Computed properties of CsRb3Na4Se2Te2 (I4mm)

CsRb3Na4Se2Te2 was modelled from K2Na2SeTe (P4mm) by replacing K by Rb, then replacing 25% of the Rb by Cs in an ordered pattern.

We optimised the atoms and lattice with plane-wave r2SCAN in our DFT code, keeping the symmetry. We then ran the hybrid HSE06 (our DFT code) on the result. For comparison we relaxed it with PBEsol (our DFT code).

Computing times, on virtual CPUs of a shared AMD EPYC server
Method | k-points | One run
r2SCAN (our DFT code) | 4×4×4 | 81 s on 1 CPU
PBEsol (our DFT code) | 4×4×4 | 55 s on 1 CPU
LMBJ (VASP) | 4×4×4 | not given
HSE06 (our DFT code) | 2×2×2 | 51 s on 1 CPU
One run is the wall time to compute the 12-atom cell from scratch, at fixed geometry with those k-points, plus any analysis of its bands, orbitals and charges, which differs between methods.

Spin-orbit coupling is left out of the properties listed below, though the crystal holds Te.

The crystal is tetragonal (I4mm). Its primitive cell in POSCAR format:
CsRb3Na4Se2Te2
1.0
-5.0543 5.0543 0
-5.0543 -5.0543 0
5.0543 0 8.2177
Na Cs Rb Se Te
4 1 3 2 2
Direct
0.0836 0.0836 0.6701
0.5865 0.5865 0.6701
0.5865 0.0836 0.6701
0.0836 0.5865 0.6701
0.0013 0.0013 0.0026
0.4955 0.4955 0.991
0.1512 0.6512 0.3024
0.6512 0.1512 0.3024
0.4314 0.9314 0.8628
0.9314 0.4314 0.8628
0.2281 0.2281 0.4562
0.7209 0.7209 0.4418

Band gap (eV): r2SCAN gives 2.51, HSE06 gives 2.77, PBEsol gives 1.90
Formation energy (eV/atom): r2SCAN gives −1.255, PBEsol gives −1.037
Volume per atom (Å³): r2SCAN gives 34.99, PBEsol gives 33.96
Mean static permittivity: r2SCAN gives 8.1, PBEsol gives 9.0
Bulk modulus (GPa): PBEsol gives 19

In r2SCAN the gap is nearly direct in this ordered cell; the valence edge is mainly Te p and Se p. LMBJ in the program VASP disagrees on the band gap, giving 3.84 eV.

At 0 K, r2SCAN finds no imaginary vibration at the zone centre.